Relaxed structures: BaPbSn2O6

Films of BaPbSn2O6 with (100) faces were cut to different thicknesses. Each has the bulk's composition, and bare surfaces. The in-plane lattice was held at the bulk's, and all atoms relaxed.

The (100) surface of BaPbSn2O6 (I-42m), 5.8 Å film, relaxed in PBE (Quantum ESPRESSO):
20
Lattice="8.415 0 0 0 5.8416 0 0 0 18.3807" pbc="T T F"
O 2.067 1.4 6.776
O 6.348 4.441 6.776
Ba 4.208 2.921 7.063
Pb 0 2.921 7.353
O 6.321 1.882 8.225
O 2.094 3.96 8.225
Sn 2.058 0.15 8.263
Sn 6.357 5.692 8.263
O 0 0 8.564
O 4.208 0 8.583
O 0 2.921 9.797
O 4.208 2.921 9.817
Sn 6.266 2.771 10.118
Sn 2.149 3.071 10.118
O 2.113 1.039 10.156
O 6.302 4.802 10.156
Pb 4.208 0 11.027
Ba 0 0 11.318
O 6.274 1.52 11.604
O 2.141 4.321 11.604

The (100) surface of BaPbSn2O6 (I-42m), 8.8 Å film, relaxed in PBE (Quantum ESPRESSO):
30
Lattice="8.415 0 0 0 5.8416 0 0 0 21.3035" pbc="T T F"
O 2.025 1.679 6.591
O 6.39 4.163 6.591
Pb 0 2.921 7.515
Ba 4.208 2.921 7.482
O 0 0 7.848
O 4.208 0 7.781
Sn 2.085 0.156 7.838
Sn 6.33 5.685 7.838
O 6.368 1.74 8.74
O 2.047 4.102 8.74
O 2.177 1.182 9.619
O 6.238 4.66 9.619
Ba 0 0 10.652
Pb 4.208 0 10.652
O 0 2.921 10.652
Sn 2.111 2.921 10.652
O 4.208 2.921 10.652
Sn 6.304 2.921 10.652
O 6.238 1.182 11.685
O 2.177 4.66 11.685
O 2.047 1.74 12.564
O 6.368 4.102 12.564
O 0 0 13.455
O 4.208 0 13.523
Sn 6.33 0.156 13.465
Sn 2.085 5.685 13.465
Pb 0 2.921 13.788
Ba 4.208 2.921 13.821
O 6.39 1.679 14.713
O 2.025 4.163 14.713

The (100) surface of BaPbSn2O6 (I-42m), 11.7 Å film, relaxed in PBE (Quantum ESPRESSO):
40
Lattice="8.415 0 0 0 5.8416 0 0 0 24.2263" pbc="T T F"
O 2.005 1.693 6.592
O 6.41 4.149 6.592
Ba 4.208 2.921 7.455
Pb 0 2.921 7.56
O 4.208 0 7.752
Sn 2.084 0.175 7.847
Sn 6.331 5.667 7.847
O 0 0 7.9
O 6.334 1.723 8.755
O 2.081 4.119 8.755
O 2.193 1.184 9.613
O 6.223 4.657 9.613
O 0 2.921 10.54
O 4.208 2.921 10.611
Sn 6.304 2.877 10.61
Sn 2.111 2.964 10.61
Ba 0 0 10.727
Pb 4.208 0 10.673
O 6.232 1.199 11.827
O 2.183 4.642 11.827
O 2.025 1.722 12.4
O 6.39 4.12 12.4
Ba 4.208 2.921 13.499
O 0 0 13.615
Sn 2.097 0.043 13.617
Pb 0 2.921 13.554
Sn 6.318 5.798 13.617
O 4.208 0 13.686
O 6.4 1.737 14.613
O 2.015 4.105 14.613
O 2.126 1.198 15.471
O 6.289 4.644 15.471
O 4.208 2.921 16.326
Sn 6.292 2.746 16.379
Sn 2.123 3.096 16.379
O 0 2.921 16.474
Pb 4.208 0 16.667
Ba 0 0 16.772
O 6.212 1.228 17.635
O 2.203 4.613 17.635
